Trigonal W3TaS2Se6 from first principles

W3TaS2Se6 was built from W3ReS2Se6 (P3m1; itself made from WSe2 by substitution) by replacing Re by Ta.

Our DFT code relaxed the cell in PBE+D3(BJ), with our DFT code's soft PAW datasets, plane waves to 420 eV, Gaussian smearing of 0.1 eV.

Computing times, on virtual CPUs of a shared Intel Xeon (Granite Rapids) server
Method | k-points | One run
PBE+D3(BJ) (our DFT code) | 12×12×2 | 3.6 min on 1 CPU
rSCAN (VASP) | 12×12×2 | not given
One run is the wall time to compute the 12-atom cell from scratch, at fixed geometry with those k-points, plus any analysis of its bands, orbitals and charges, which differs between methods.

The density of states is a broadened average over interpolated bands, and can be 20% or more from the value at the Fermi level itself. The formation energy's elemental references include the S8 molecule.

The crystal is trigonal (P3m1). Its primitive cell in extended XYZ format, in Å:
12
Lattice="3.2822 0 0 -1.6411 2.8425 0 0 0 25.1398" pbc="T T T"
S 0 0 4.758
S 0 0 17.309
Se 1.641 0.947 11.071
Se 1.641 0.947 7.706
Se 0 0 1.548
Se 1.641 0.947 23.705
Se 1.641 0.947 20.245
Se 0 0 14.098
W 0 0 9.389
W 1.641 0.947 3.244
W 1.641 0.947 15.793
Ta 0 0 21.973

Property | PBE+D3(BJ)
Formation energy (eV/atom) | −0.700
Volume per atom (Å³) | 19.55
Density of states within 0.4 eV of E_F (states/eV per atom) | 0.20

It has no band gap in PBE+D3(BJ), and the states at the Fermi level are mainly Ta d and Se p.